Relaxed structures: In2GaP3

In In2GaP3, every P atom was replaced by N, As or Sb. Each began in the structure of In2GaP3, and the atoms and the lattice relaxed within its symmetry.

In2GaP3 (Imm2), relaxed in optB88-vdW (CP2K):
{"group": "Imm2", "cell": {"a": 4.112, "b": 12.355, "c": 5.841}, "sites": [["Ga", "2a", 0, 0, 0.0011], ["In", "4d", 0, 0.336, 0.0003], ["P", "2b", 0, 0.5, 0.2759], ["P", "4d", 0, 0.1587, 0.2362]]}

In2GaSb3 (Imm2), relaxed in optB88-vdW (CP2K):
{"group": "Imm2", "cell": {"a": 4.616, "b": 13.841, "c": 6.524}, "sites": [["Ga", "2a", 0, 0, 0.0003], ["In", "4d", 0, 0.3353, 0.9996], ["Sb", "2b", 0, 0.5, 0.729], ["Sb", "4d", 0, 0.1599, 0.7608]]}

In2GaAs3 (Imm2), held on the lattice of In2GaP3, relaxed in PBEsol (our DFT code):
{"group": "Imm2", "cell": {"a": 4.043, "b": 12.149, "c": 5.744}, "sites": [["As", "2b", 0, 0.5, 0.2761], ["As", "4d", 0, 0.159, 0.2362], ["Ga", "2a", 0, 0, 0.9992], ["In", "4d", 0, 0.336, 0.0012]]}
